Relaxed structures: ScGa3O6

In ScGa3O6, a fraction x of the Ga atoms was replaced by Al. Every composition used one cell of 10 atoms with 3 of these sites, and the atoms and the lattice relaxed.

ScAlGa2O6 (Cm), relaxed in PBEsol:
{"group": "Cm", "cell": {"a": 11.153, "b": 3.015, "c": 6.381, "beta": 105.98}, "sites": [["Al", "2a", 0.3435, 0, 0.6742], ["Ga", "2a", 0.1159, 0, 0.8212], ["Ga", "2a", 0.1548, 0.5, 0.3464], ["O", "2a", 0.0157, 0.5, 0.7767], ["O", "2a", 0.1623, 0, 0.5484], ["O", "2a", 0.2036, 0, 0.1273], ["O", "2a", 0.3121, 0.5, 0.8453], ["O", "2a", 0.3368, 0.5, 0.4741], ["O", "2a", 0.4867, 0, 0.2153], ["Sc", "2a", 0.3686, 0.5, 0.1712]]}
